Orthorhombic LaCoNi from first principles

The starting structure is a calculated one from the Alexandria database (agm005604342).

How was it computed?
Structure relaxed by PBEsol in the program VASP. Also run on that structure: r2SCAN (VASP). Relaxed separately: the machine-learned potential PET-OMat-S.

Computing times, on virtual CPUs of a shared Intel Xeon server
Method | k-points | One run
PBEsol (VASP) | 10×10×10 | not given
r2SCAN (VASP) | 10×10×10 | not given
PET-OMat-S | n/a | under 1 s on 1 CPU
PBEsol+DMFT (w2dynamics) | 10×10×10 | 15 min on 8 CPUs
One run is the wall time to compute the 6-atom cell from scratch, at fixed geometry with those k-points, plus any analysis of its bands, orbitals and charges, which differs between methods. DMFT's k-points and times are for primitive cells, which can have fewer atoms, and one run covers its bands and all the iterations of its loop.

The density of states is a broadened average over interpolated bands, and can be 20% or more from the value at the Fermi level itself. Bulk LaCoNi was computed with parallel spins. At its relaxed geometry under PBEsol, one antiparallel start ends within 15 meV per magnetic atom, so the true order is left open.

What does the calculation predict?
Property | Method and value
Formation energy (eV/atom) | PBEsol gives −0.158, PET-OMat-S gives −0.198
Spin moment per atom (μB) | PBEsol gives 0.08, r2SCAN gives 0.32
Volume per atom (Å³) | PBEsol gives 18.15, PET-OMat-S gives 19.06
Bulk modulus (GPa) | PET-OMat-S gives 88
Density of states within 0.4 eV of E_F (states/eV per atom) | PBEsol gives 0.91, r2SCAN gives 0.85

It has no band gap in PBEsol. r2SCAN-L in the program VASP has no result, as it failed a test of convergence. Dynamical mean-field theory (PBEsol+DMFT in w2dynamics; U = 7.3 eV and J = 0.88 eV on Co d; U = 8.5 eV and J = 0.93 eV on Ni d; no 4f states) describes the paramagnet at 600 K. Such results depend on U and J. The paramagnet is a Fermi liquid. It has a mass enhancement of 1.8 and no large unscreened d moment.

What is known of its stability?
At 0 K, PET-OMat-S finds no imaginary vibration in a supercell of 48 atoms.

Where are the atoms?
The crystal is orthorhombic, Imma (No. 74), with a = 3.934 Å, b = 8.115 Å, c = 6.824 Å. Its sites are Co 4e (0, 1/4, 0.675); Ni 4e (0, 1/4, 0.339); La 4a (0, 0, 0).